Relaxed structures: CeRuSiH

Films of CeRuSiH were cut with (100) or (101) faces. Each has the bulk's composition, and bare surfaces. The in-plane lattice was held at the bulk's, and all atoms relaxed.

CeRuSiH (P4/nmm), spin-polarized, relaxed in PBEsol:
{"group": "P4/nmm", "origin": 2, "cell": {"a": 4.128, "c": 7.031}, "sites": [["Ce", "2c", 0.25, 0.25, 0.6698], ["H", "2b", 0.25, 0.75, 0.5], ["Ru", "2a", 0.25, 0.75, 0], ["Si", "2c", 0.25, 0.25, 0.1689]]}

The (100) surface of CeRuSiH (P4/nmm), 8.3 Å film, spin-polarized, relaxed in PBEsol:
16
Lattice="4.1282 0 0 0 7.031 0 0 0 19.1926" pbc="T T F"
Si 0 1.084 6.503
H 2.064 3.75 6.618
Ce 0 4.895 6.58
Ru 2.064 6.966 6.622
Ce 2.064 2.361 8.46
H 0 3.558 8.556
Ru 0 6.96 8.61
Si 2.064 5.749 8.656
Si 0 1.282 10.536
Ru 2.064 0.071 10.582
H 2.064 3.473 10.636
Ce 0 4.671 10.733
Ru 0 0.065 12.571
Ce 2.064 2.136 12.613
H 0 3.281 12.574
Si 2.064 5.947 12.69

The (101) surface of CeRuSiH (P4/nmm), 10.7 Å film, spin-polarized, relaxed in PBEsol:
24
Lattice="8.1534 0 0 0 4.1282 0 0 0 23.109" pbc="T T F"
Ce 0.86 0 6.897
H 1.796 2.064 7.196
Ru 6.184 0 7.266
Si 7.139 2.064 7.805
Si 3.947 0 8.255
Ru 4.997 2.064 8.821
H 0.928 0 9.078
Ce 1.967 2.064 9.543
Ce 6.977 0 10.073
Ru 3.95 0 10.645
H 8.04 2.064 10.672
Si 4.996 2.064 11.206
Si 1.905 0 11.903
H 7.015 0 12.437
Ru 2.951 2.064 12.464
Ce 8.077 2.064 13.036
Ce 4.934 0 13.566
H 5.973 2.064 14.031
Ru 1.904 0 14.288
Si 2.954 2.064 14.854
Si 7.916 0 15.304
Ru 0.717 2.064 15.843
H 5.105 0 15.913
Ce 6.041 2.064 16.212
